Relaxed structures: Sr4Li3AgTe4F4

A uniaxial stress strained Sr4Li3AgTe4F4 along [110]. Positive strain is tensile. Indices refer to the conventional cell of the ordered crystal (I-42m). On the tetragonal axes of the simpler crystal in which Ag and Li aren't told apart, [110] is of the type <100>. The atoms and the rest of the lattice relaxed, so that the only stress is the imposed one.

Sr4Li3AgTe4F4 (I-42m), relaxed in r2SCAN (VASP):
{"group": "I-42m", "cell": {"a": 6.12, "c": 19.027}, "sites": [["Ag", "2a", 0, 0, 0], ["F", "4d", 0, 0.5, 0.25], ["F", "4e", 0, 0, 0.2504], ["Li", "2b", 0, 0, 0.5], ["Li", "4c", 0, 0.5, 0], ["Sr", "8i", 0.2472, 0.2472, 0.8182], ["Te", "8i", 0.2438, 0.2438, 0.5929]]}

Sr4Li3AgTe4F4 (I-42m), -1% uniaxial strain along [110], relaxed in r2SCAN (VASP):
{"group": "Fmm2", "cell": {"a": 8.568, "b": 8.654, "c": 19.132}, "sites": [["Ag", "4a", 0, 0, 0.9992], ["F", "4a", 0, 0, 0.2505], ["F", "4a", 0, 0, 0.7495], ["F", "8b", 0.25, 0.25, 0.2503], ["Li", "4a", 0, 0, 0.5004], ["Li", "8b", 0.25, 0.25, 0.4997], ["Sr", "8c", 0, 0.2471, 0.1816], ["Sr", "8d", 0.2472, 0, 0.8186], ["Te", "8c", 0, 0.2434, 0.4072], ["Te", "8d", 0.2441, 0, 0.5929]]}

Sr4Li3AgTe4F4 (I-42m), -1% uniaxial strain along [110], relaxed in PBEsol (Quantum ESPRESSO):
{"group": "Fmm2", "cell": {"a": 8.468, "b": 8.558, "c": 18.911}, "sites": [["Ag", "4a", 0, 0, 0.9992], ["F", "4a", 0, 0, 0.2506], ["F", "4a", 0, 0, 0.7492], ["F", "8b", 0.25, 0.25, 0.2502], ["Li", "4a", 0, 0, 0.4996], ["Li", "8b", 0.25, 0.25, 0.0004], ["Sr", "8c", 0, 0.2465, 0.1812], ["Sr", "8d", 0.2466, 0, 0.8189], ["Te", "8c", 0, 0.2436, 0.4065], ["Te", "8d", 0.2437, 0, 0.5935]]}

Sr4Li3AgTe4F4 (I-42m), -2% uniaxial strain along [110], relaxed in r2SCAN (VASP):
{"group": "Fmm2", "cell": {"a": 8.482, "b": 8.66, "c": 19.229}, "sites": [["Ag", "4a", 0, 0, 0.9986], ["F", "4a", 0, 0, 0.2504], ["F", "4a", 0, 0, 0.7493], ["F", "8b", 0.25, 0.25, 0.2504], ["Li", "4a", 0, 0, 0.4988], ["Li", "8b", 0.25, 0.25, 0.0008], ["Sr", "8c", 0, 0.2471, 0.1814], ["Sr", "8d", 0.2472, 0, 0.8188], ["Te", "8c", 0, 0.2436, 0.4073], ["Te", "8d", 0.2438, 0, 0.5927]]}

Sr4Li3AgTe4F4 (I-42m), -2% uniaxial strain along [110], relaxed in PBEsol (Quantum ESPRESSO):
{"group": "Fmm2", "cell": {"a": 8.382, "b": 8.564, "c": 19.013}, "sites": [["Ag", "4a", 0, 0, 0.9985], ["F", "4a", 0, 0, 0.2506], ["F", "4a", 0, 0, 0.749], ["F", "8b", 0.25, 0.25, 0.2503], ["Li", "4a", 0, 0, 0.4991], ["Li", "8b", 0.25, 0.25, 0.0008], ["Sr", "8c", 0, 0.2465, 0.181], ["Sr", "8d", 0.2466, 0, 0.8192], ["Te", "8c", 0, 0.2434, 0.4066], ["Te", "8d", 0.2437, 0, 0.5934]]}

Sr4Li3AgTe4F4 (I-42m), -3% uniaxial strain along [110], relaxed in r2SCAN (VASP):
{"group": "Fmm2", "cell": {"a": 8.395, "b": 8.666, "c": 19.331}, "sites": [["Ag", "4a", 0, 0, 0.9977], ["F", "4a", 0, 0, 0.2502], ["F", "4a", 0, 0, 0.7491], ["F", "8b", 0.25, 0.25, 0.2506], ["Li", "4a", 0, 0, 0.4986], ["Li", "8b", 0.25, 0.25, 0.0013], ["Sr", "8c", 0, 0.247, 0.1812], ["Sr", "8d", 0.2472, 0, 0.8191], ["Te", "8c", 0, 0.2434, 0.4074], ["Te", "8d", 0.2438, 0, 0.5926]]}

Sr4Li3AgTe4F4 (I-42m), -3% uniaxial strain along [110], relaxed in PBEsol (Quantum ESPRESSO):
{"group": "Fmm2", "cell": {"a": 8.297, "b": 8.571, "c": 19.114}, "sites": [["Ag", "4a", 0, 0, 0.9976], ["F", "4a", 0, 0, 0.2505], ["F", "4a", 0, 0, 0.7488], ["F", "8b", 0.25, 0.25, 0.2505], ["Li", "4a", 0, 0, 0.4987], ["Li", "8b", 0.25, 0.25, 0.0013], ["Sr", "8c", 0, 0.2465, 0.1809], ["Sr", "8d", 0.2467, 0, 0.8194], ["Te", "8c", 0, 0.2432, 0.4068], ["Te", "8d", 0.2438, 0, 0.5932]]}

Sr4Li3AgTe4F4 (I-42m), -3% uniaxial strain along [110], other dimensions held, relaxed in r2SCAN (VASP):
{"group": "Fmm2", "cell": {"a": 8.395, "b": 8.655, "c": 19.027}, "sites": [["Ag", "4a", 0, 0, 0.9978], ["F", "4a", 0, 0, 0.2502], ["F", "4a", 0, 0, 0.7489], ["F", "8b", 0.25, 0.25, 0.2505], ["Li", "4a", 0, 0, 0.4983], ["Li", "8b", 0.25, 0.25, 0.0016], ["Sr", "8c", 0, 0.2468, 0.1809], ["Sr", "8d", 0.247, 0, 0.8193], ["Te", "8c", 0, 0.2431, 0.4071], ["Te", "8d", 0.2434, 0, 0.5929]]}

Sr4Li3AgTe4F4 (I-42m), -3% uniaxial strain along [110], other dimensions held, relaxed in PBEsol (Quantum ESPRESSO):
{"group": "Fmm2", "cell": {"a": 8.297, "b": 8.553, "c": 18.811}, "sites": [["Ag", "4a", 0, 0, 0.9978], ["F", "4a", 0, 0, 0.2505], ["F", "4a", 0, 0, 0.7487], ["F", "8b", 0.25, 0.25, 0.2506], ["Li", "4a", 0, 0, 0.4988], ["Li", "8b", 0.25, 0.25, 0.0012], ["Sr", "8c", 0, 0.2462, 0.1806], ["Sr", "8d", 0.2464, 0, 0.8197], ["Te", "8c", 0, 0.2427, 0.4065], ["Te", "8d", 0.2432, 0, 0.5936]]}
